Relaxed structures: HfTiTe4

Sheets with different numbers of (100) layers were taken from layered HfTiTe4, stacked as in the bulk. Indices refer to the conventional cell of the ordered crystal (P2/m). On the hexagonal axes of the simpler crystal in which Ti and Hf aren't told apart, (100) is of the type {0001}. Each sheet stands free in vacuum, and its atoms and in-plane lattice relaxed.

HfTiTe4 (P2/m), relaxed in optB88-vdW (CP2K):
{"group": "P2/m", "cell": {"a": 6.768, "b": 3.922, "c": 6.799, "beta": 90.06}, "sites": [["Hf", "1a", 0, 0, 0], ["Te", "2m", 0.2526, 0, 0.3408], ["Te", "2n", 0.26, 0.5, 0.8266], ["Ti", "1f", 0, 0.5, 0.5]]}

A sheet of HfTiTe4 (P2/m), 1 layer, relaxed in r2SCAN+D3(BJ) (our DFT code):
6
Lattice="3.8833 0 0 0 6.7278 0 0 0 16.551" pbc="T T F"
Te 1.942 5.553 6.527
Te 0 2.296 6.574
Hf 0 0 8.276
Ti 1.942 3.364 8.276
Te 1.942 1.175 10.024
Te 0 4.431 9.977

A sheet of HfTiTe4 (P2/m), 1 layer, relaxed in rVV10 (our DFT code):
6
Lattice="3.8977 0 0 0 6.7851 0 0 0 16.551" pbc="T T F"
Te 0 2.314 6.538
Te 1.949 5.595 6.489
Hf 0 0 8.276
Ti 1.949 3.393 8.276
Te 0 4.471 10.013
Te 1.949 1.19 10.062

A sheet of HfTiTe4 (P2/m), 1 layer, relaxed in optB88-vdW (CP2K):
6
Lattice="3.9095 0 0 0 6.7678 0 0 0 16.551" pbc="T T F"
Te 1.955 5.593 6.507
Te 0 2.305 6.554
Hf 0 0 8.276
Ti 1.955 3.384 8.276
Te 1.955 1.175 10.044
Te 0 4.462 9.997

A sheet of HfTiTe4 (P2/m), 2 layers, relaxed in r2SCAN+D3(BJ) (our DFT code):
12
Lattice="3.8794 0 0 0 6.7206 0 0 0 23.2254" pbc="T T F"
Te 1.94 5.539 6.511
Te 0 2.293 6.559
Ti 1.94 3.353 8.274
Hf 0 6.719 8.256
Te 1.94 1.165 10.007
Te 0 4.425 9.958
Te 1.94 5.553 13.219
Te 0 2.293 13.268
Hf 0 0 14.969
Ti 1.94 3.366 14.951
Te 1.94 1.179 16.715
Te 0 4.425 16.667

A sheet of HfTiTe4 (P2/m), 2 layers, relaxed in rVV10 (our DFT code):
12
Lattice="3.9048 0 0 0 6.7886 0 0 0 23.2254" pbc="T T F"
Te 0 2.312 6.51
Te 1.952 5.584 6.459
Hf 0 6.782 8.237
Ti 1.952 3.379 8.263
Te 1.952 1.174 10.027
Te 0 4.469 9.976
Te 0 2.318 13.25
Te 1.952 5.613 13.199
Hf 0 0.005 14.989
Ti 1.952 3.408 14.963
Te 0 4.475 16.716
Te 1.952 1.202 16.767

A sheet of HfTiTe4 (P2/m), 2 layers, relaxed in optB88-vdW (CP2K):
12
Lattice="3.9145 0 0 0 6.7757 0 0 0 23.2254" pbc="T T F"
Te 1.957 5.594 6.439
Te 0 2.306 6.484
Hf 0 -0.001 8.204
Ti 1.957 3.381 8.215
Te 0 4.466 9.92
Te 1.957 1.171 9.971
Te 0 2.308 13.306
Te 1.957 5.603 13.254
Ti 1.957 3.393 15.01
Hf 0 6.774 15.022
Te 0 4.468 16.742
Te 1.957 1.18 16.787

A sheet of HfTiTe4 (P2/m), 3 layers, relaxed in r2SCAN+D3(BJ) (our DFT code):
18
Lattice="3.8783 0 0 0 6.7188 0 0 0 29.8998" pbc="T T F"
Te 0 2.283 6.549
Te 1.939 5.527 6.501
Hf 0 6.707 8.247
Ti 1.939 3.341 8.267
Te 0 4.414 9.948
Te 1.939 1.155 9.998
Te 1.939 5.544 13.204
Te 0 2.292 13.254
Ti 1.939 3.358 14.95
Hf 0 6.717 14.95
Te 0 4.424 16.646
Te 1.939 1.171 16.696
Te 1.939 5.561 19.902
Te 0 2.301 19.951
Ti 1.939 3.374 21.633
Hf 0 0.008 21.653
Te 1.939 1.188 23.399
Te 0 4.432 23.351

A sheet of HfTiTe4 (P2/m), 3 layers, relaxed in rVV10 (our DFT code):
18
Lattice="3.9081 0 0 0 6.7906 0 0 0 29.8998" pbc="T T F"
Te 1.954 5.58 6.44
Te 0 2.308 6.489
Ti 1.954 3.373 8.245
Hf 0 6.78 8.215
Te 1.954 1.168 10.006
Te 0 4.465 9.954
Te 0 2.315 13.221
Te 1.954 5.601 13.168
Ti 1.954 3.394 14.95
Hf 0 6.789 14.95
Te 1.954 1.186 16.732
Te 0 4.473 16.679
Te 0 2.322 19.946
Te 1.954 5.619 19.894
Hf 0 0.007 21.684
Ti 1.954 3.414 21.654
Te 0 4.479 23.411
Te 1.954 1.207 23.46

A sheet of HfTiTe4 (P2/m), 3 layers, relaxed in optB88-vdW (CP2K):
18
Lattice="3.9162 0 0 0 6.7789 0 0 0 29.8998" pbc="T T F"
Te 0 2.292 6.414
Te 1.958 5.579 6.368
Hf 0 6.762 8.129
Ti 1.958 3.363 8.15
Te 0 4.453 9.85
Te 1.958 1.153 9.9
Te 0 2.307 13.234
Te 1.958 5.6 13.185
Ti 1.958 3.388 14.95
Hf 0 6.777 14.95
Te 1.958 1.175 16.715
Te 0 4.468 16.665
Te 1.958 5.622 20
Te 0 2.322 20.05
Ti 1.958 3.412 21.749
Hf 0 0.014 21.771
Te 1.958 1.197 23.532
Te 0 4.483 23.486
